Orthorhombic Hf2TaNbC4 from first principles

This crystal was modelled from Hf2TaNbC4 (P4/mmm; itself made from TaC by substitution) by rearranging the Nb and Hf atoms into a pattern of space group Imm2.

We optimised the atoms and lattice with plane-wave PBE in VASP, keeping the symmetry. For comparison we relaxed it with the machine-learned potential PET-OMAD-S.

Computing times, on virtual CPUs of a shared server
Method | k-points | One run
PBE (VASP) | 6×6×6 | 3.5 min on 6 CPUs
PET-OMAD-S | n/a | under 1 s on 1 CPU
One run is the wall time to compute the 16-atom cell from scratch, at fixed geometry with those k-points, plus any analysis of its bands, orbitals and charges, which differs between methods.

The density of states is a broadened average over interpolated bands, and can be 20% or more from the value at the Fermi level itself. The formation energy's elemental references include diamond-cubic C. The k-mesh alone can make changes of about 3% in the density of states, so its trend here is hardly resolved.

The crystal is orthorhombic (Imm2). Its primitive cell in extended XYZ format, in Å:
16
Lattice="-3.2215 3.2215 0 -3.2216 -3.2216 0 3.2215 0 9.1192" pbc="T T T"
C 0 0 4.542
C -3.222 0 4.554
C -1.611 -1.611 6.793
C -1.611 1.611 6.806
C 0 0 0.025
C -3.222 0 0.01
C -1.611 -1.611 2.303
C -1.611 1.611 2.318
Nb -1.611 -1.611 0.015
Nb 0 0 2.268
Hf -1.611 1.611 0.009
Hf -3.222 0 2.275
Hf 0 0 6.835
Hf -3.222 0 6.848
Ta -1.611 -1.611 4.547
Ta -1.611 1.611 4.566

At 0 K, PET-OMAD-S finds no imaginary vibration in a supercell of 64 atoms.

Property | PBE | PET-OMAD-S
Formation energy (eV/atom) | −0.841 | −0.870
Volume per atom (Å³) | 11.83 | 11.54
Bulk modulus (GPa) | n/a | 260
Density of states within 0.4 eV of E_F (states/eV per atom) | 0.28 | n/a

It has no band gap in PBE.